Crystal record: Hf4GaC3 (P63/mmc)

The starting structure is a calculated one from the Open Quantum Materials Database.

The geometry is from r2SCAN (VASP, 520 eV cutoff) under symmetry constraints. Values from PBEsol (VASP) and the machine-learned potential MACE-MPA-0 follow a separate relaxation.

Computing times, on virtual CPUs of a shared Intel Xeon server
Method | k-points | One run
r2SCAN (VASP) | 11×11×1 | not given
r2SCAN (GPAW) | 11×11×1 | 3.2 min on 8 CPUs
PBEsol (VASP) | 11×11×1 | not given
OFR2 (VASP) | 11×11×1 | not given
MACE-MPA-0 | n/a | under 1 s on 1 CPU
One run is the wall time to compute the 16-atom cell from scratch, at fixed geometry with those k-points, plus any analysis of its bands, orbitals and charges, which differs between methods.

The formation energy's elemental references include diamond-cubic C. The density of states is a broadened average over interpolated bands, and can be 20% or more from the value at the Fermi level itself.

data_Hf4GaC3
_symmetry_space_group_name_H-M 'P63/mmc'
_symmetry_Int_Tables_number 194
_cell_length_a 3.29
_cell_length_b 3.29
_cell_length_c 24.429
_cell_angle_alpha 90
_cell_angle_beta 90
_cell_angle_gamma 120
loop_
_atom_site_label
_atom_site_fract_x
_atom_site_fract_y
_atom_site_fract_z
C1 0 0 0
C2 0.6667 0.3333 0.1116
Ga1 0.3333 0.6667 0.25
Hf1 0 0 0.1591
Hf2 0.3333 0.6667 0.0529

Property | Method and value
Formation energy (eV/atom) | r2SCAN gives −1.060, PBEsol gives −0.951, MACE-MPA-0 gives −0.922
Volume per atom (Å³) | r2SCAN gives 14.31, PBEsol gives 14.09, MACE-MPA-0 gives 14.43
Bulk modulus (GPa) | MACE-MPA-0 gives 178
Density of states within 0.4 eV of E_F (states/eV per atom) | r2SCAN gives 0.19, PBEsol gives 0.21

It has no band gap in r2SCAN, and the states at the Fermi level are mainly Hf d.

At 0 K, MACE-MPA-0 finds no imaginary vibration in a supercell of 64 atoms.